Computed properties of LaZnGaAl2 (Imm2)

This crystal was modelled from LaPdGaAl2 (Imm2) by replacing Pd by Zn.

The geometry is from r2SCAN (our DFT code, 500 eV cutoff) under symmetry constraints. Values from PBEsol (our DFT code) follow a separate relaxation.

Computing times, on virtual CPUs of a shared AMD EPYC server
Method | k-points | One run
r2SCAN (our DFT code) | 9×9×9 | 60 s on 1 CPU
PBEsol (our DFT code) | 9×9×9 | 33 s on 1 CPU
MS2 (VASP) | 9×9×9 | not given
mBEEF (VASP) | 9×9×9 | not given
HSE06 (our DFT code) | 7×7×7 | 91 s on 2 CPUs
One run is the wall time to compute the 5-atom cell from scratch, at fixed geometry with those k-points, plus any analysis of its bands, orbitals and charges, which differs between methods.

The plasma energy is the unscreened one, from the bands' slopes on the Fermi surface, which was sampled on a fine grid of its own, and not on the k-mesh. It is not the plasmon's energy, which is shifted by transitions between bands. Among metals that have been measured, Drude fits to optical data mostly come within 10% of such values for simple and noble metals. They are up to about 40% lower for transition metals and their compounds, and lower still for strongly correlated ones. The mean over directions is a root mean square. The resistivity is only the part that phonons cause in a perfect, ordered crystal, by the Boltzmann equation with harmonic phonons and no thermal expansion. In tests, half of 74 compounds measured 1.1 to 2 times r2SCAN's value, or 1.2 to 2.1 times PBEsol's, in part from their defects. A quarter measured more, carbides often several times as much, and a few about a third less than was computed. The mean over directions is the inverse of the mean conductivity, and is near a polycrystal's value.

Method | Formation energy (eV/atom) | Volume per atom (Å³) | Resistivity from phonons at 300 K (mean over directions), in μΩ cm | Drude plasma energy (mean over directions), in eV
r2SCAN | −0.500 | 20.21 | 25.5 | 3.57
PBEsol | −0.456 | 19.71 | 25.0 | 3.40

It has no band gap in r2SCAN. It has none in HSE06 either.

At 0 K, r2SCAN finds no imaginary vibration in a supercell of 135 atoms.

{"space_group": "Imm2 (No. 44)", "abc_angstrom": [4.32, 4.355, 10.742], "angles": [90, 90, 90], "sites": [["Al", "2a", 0, 0, 0.3986], ["Al", "2b", 0, 0.5, 0.2583], ["Ga", "2b", 0.5, 0, 0.2592], ["Zn", "2a", 0, 0, 0.6289], ["La", "2a", 0, 0, 0.013]]}